Crystal record: Nb4SeS11 (Pm)

Nb4SeS11 was built from TaSe3 (P21/m) by replacing 91.7% of the Se by S in an ordered pattern, then replacing Ta by Nb.

Structure relaxed by r2SCAN+D3(BJ) in the program VASP.

Computing times, on virtual CPUs of a shared Intel Xeon server
Method | k-points | One run
r2SCAN+D3(BJ) (VASP) | 4×10×4 | 4 min on 8 CPUs
MVS (VASP) | 4×10×4 | 4.2 min on 6 CPUs
r2SCAN+rVV10 (VASP) | 4×10×4 | 5.7 min on 6 CPUs
N12-SX (VASP) | 2×5×2 | 14 min on 16 CPUs
One run is the wall time to compute the 16-atom cell from scratch, at fixed geometry with those k-points, plus any analysis of its bands, orbitals and charges, which differs between methods.

The formation energy's elemental references include the S8 molecule. Optical values are for the mean permittivity over polarisations, from direct transitions, broadened by 0.1 eV or more, and lack excitons, local fields and phonons. They have a k-mesh of their own (6×14×6), which can leave them a few per cent off. In tests on known crystals, the index and extinction at 193 nm were typically 0.1 off, and at times 0.6. The density of states is a broadened average over interpolated bands, and can be 20% or more from the value at the Fermi level itself.

Property | r2SCAN+D3(BJ)
Formation energy (eV/atom) | −1.006
Volume per atom (Å³) | 18.84
Reflectance at 589 nm (%) | 42.0
Refractive index at 589 nm | 4.33
Extinction coefficient at 193 nm | 2.33
Density of states within 0.4 eV of E_F (states/eV per atom) | 0.22

It has no band gap in r2SCAN+D3(BJ), and the states at the Fermi level are mainly S p and Nb d.

The crystal is monoclinic (Pm). Its primitive cell in extended XYZ format, in Å:
16
Lattice="-2.6507 9.0573 0 0 0 3.3837 9.8211 0.054 0" pbc="T T T"
S 5.565 1.126 2.538
S 1.612 7.989 0.846
S -0.277 3.915 2.538
S 7.459 5.231 0.846
S 2.066 5.286 2.538
S 5.119 3.781 0.846
S 2.924 2.239 0.846
S -0.837 7.223 2.538
S 7.999 1.919 0.846
S 5.863 8.422 2.538
S 1.335 0.809 0.846
Se 4.169 6.706 2.538
Nb 3.107 0.38 2.538
Nb 4.091 8.72 0.846
Nb 6.914 3.46 2.538
Nb 0.255 5.685 0.846